Relaxed structures: Ag4Cu3

One point defect at a time was put into Ag4Cu3: Cu vacancy (next to 3 Ag and 9 Cu); Ag vacancy (next to 12 Ag); N interstitial. The perfect cell has 28 atoms. Its lattice was held, and the atoms relaxed.

A neutral Cu vacancy (next to 3 Ag and 9 Cu) in Ag4Cu3 (R-3m), 28-atom cell, relaxed in r2SCAN:
{"group": "R3m", "cell": {"a": 5.59, "c": 46.4}, "sites": [["Ag", "3a", 0, 0, 0.0791], ["Ag", "3a", 0, 0, 0.3597], ["Ag", "3a", 0, 0, 0.64], ["Ag", "3a", 0, 0, 0.9204], ["Ag", "9b", 0.0002, 0.5001, 0.3595], ["Ag", "9b", 0.0018, 0.5009, 0.9196], ["Ag", "9b", 0.1669, 0.3338, 0.4129], ["Ag", "9b", 0.1669, 0.3338, 0.9731], ["Cu", "3a", 0, 0, 0.5005], ["Cu", "3a", 0, 0, 0.7937], ["Cu", "9b", 0.0014, 0.5007, 0.7931], ["Cu", "9b", 0.1682, 0.3364, 0.5405], ["Cu", "9b", 0.172, 0.3441, 0.8342]]}

A neutral Cu vacancy (next to 3 Ag and 9 Cu) in Ag4Cu3 (R-3m), 28-atom cell, relaxed in PBEsol:
{"group": "R3m", "cell": {"a": 5.538, "c": 46.008}, "sites": [["Ag", "3a", 0, 0, 0.0786], ["Ag", "3a", 0, 0, 0.3595], ["Ag", "3a", 0, 0, 0.6402], ["Ag", "3a", 0, 0, 0.921], ["Ag", "9b", 0.0002, 0.5001, 0.3593], ["Ag", "9b", 0.0018, 0.5009, 0.9203], ["Ag", "9b", 0.1669, 0.3337, 0.4124], ["Ag", "9b", 0.1669, 0.3338, 0.9733], ["Cu", "3a", 0, 0, 0.5005], ["Cu", "3a", 0, 0, 0.7931], ["Cu", "9b", 0.0015, 0.5008, 0.7926], ["Cu", "9b", 0.1677, 0.3354, 0.541], ["Cu", "9b", 0.1715, 0.3429, 0.8342]]}

A neutral Ag vacancy (next to 12 Ag) in Ag4Cu3 (R-3m), 28-atom cell, relaxed in r2SCAN:
{"group": "R3m", "cell": {"a": 5.59, "c": 46.4}, "sites": [["Ag", "3a", 0, 0, 0.0787], ["Ag", "3a", 0, 0, 0.641], ["Ag", "3a", 0, 0, 0.9209], ["Ag", "9b", 0.0001, 0.5001, 0.9213], ["Ag", "9b", 0.001, 0.5005, 0.0783], ["Ag", "9b", 0.1667, 0.3334, 0.6931], ["Ag", "9b", 0.1672, 0.3344, 0.9746], ["Cu", "3a", 0, 0, 0.2076], ["Cu", "3a", 0, 0, 0.4999], ["Cu", "3a", 0, 0, 0.7923], ["Cu", "9b", 0.1667, 0.3334, 0.5409], ["Cu", "9b", 0.167, 0.334, 0.8331], ["Cu", "9b", 0.1676, 0.3352, 0.1254]]}

A neutral Ag vacancy (next to 12 Ag) in Ag4Cu3 (R-3m), 28-atom cell, relaxed in PBEsol:
{"group": "R3m", "cell": {"a": 5.538, "c": 46.008}, "sites": [["Ag", "3a", 0, 0, 0.0782], ["Ag", "3a", 0, 0, 0.6411], ["Ag", "3a", 0, 0, 0.9214], ["Ag", "9b", 0.0002, 0.5001, 0.9218], ["Ag", "9b", 0.0011, 0.5005, 0.0777], ["Ag", "9b", 0.1667, 0.3334, 0.6929], ["Ag", "9b", 0.1672, 0.3344, 0.9748], ["Cu", "3a", 0, 0, 0.208], ["Cu", "3a", 0, 0, 0.4999], ["Cu", "3a", 0, 0, 0.7919], ["Cu", "9b", 0.1667, 0.3334, 0.5414], ["Cu", "9b", 0.1669, 0.3338, 0.8331], ["Cu", "9b", 0.1676, 0.3351, 0.125]]}

A neutral N interstitial in Ag4Cu3 (R-3m), 28-atom cell, relaxed in r2SCAN:
{"group": "R3m", "cell": {"a": 5.59, "c": 46.4}, "sites": [["Ag", "3a", 0, 0, 0.0662], ["Ag", "3a", 0, 0, 0.3468], ["Ag", "3a", 0, 0, 0.628], ["Ag", "3a", 0, 0, 0.9099], ["Ag", "9b", 0.0004, 0.5002, 0.9091], ["Ag", "9b", 0.1667, 0.3335, 0.3988], ["Ag", "9b", 0.1668, 0.3337, 0.9615], ["Ag", "9b", 0.167, 0.334, 0.6802], ["Cu", "3a", 0, 0, 0.1961], ["Cu", "3a", 0, 0, 0.4905], ["Cu", "3a", 0, 0, 0.7784], ["Cu", "9b", 0.0191, 0.5095, 0.4882], ["Cu", "9b", 0.1697, 0.3395, 0.5299], ["Cu", "9b", 0.1812, 0.3624, 0.1134], ["N", "3a", 0, 0, 0.1324]]}

A neutral N interstitial in Ag4Cu3 (R-3m), 28-atom cell, relaxed in PBEsol:
{"group": "R3m", "cell": {"a": 5.538, "c": 46.008}, "sites": [["Ag", "3a", 0, 0, 0.1455], ["Ag", "3a", 0, 0, 0.4275], ["Ag", "3a", 0, 0, 0.5831], ["Ag", "3a", 0, 0, 0.8638], ["Ag", "9b", 0.0004, 0.5002, 0.4269], ["Ag", "9b", 0.1667, 0.3334, 0.9156], ["Ag", "9b", 0.1668, 0.3336, 0.4789], ["Ag", "9b", 0.167, 0.334, 0.1973], ["Cu", "3a", 0, 0, 0.0074], ["Cu", "3a", 0, 0, 0.2954], ["Cu", "3a", 0, 0, 0.7138], ["Cu", "9b", 0.0183, 0.5092, 0.0056], ["Cu", "9b", 0.1687, 0.3374, 0.0476], ["Cu", "9b", 0.1798, 0.3595, 0.6301], ["N", "3a", 0, 0, 0.6498]]}
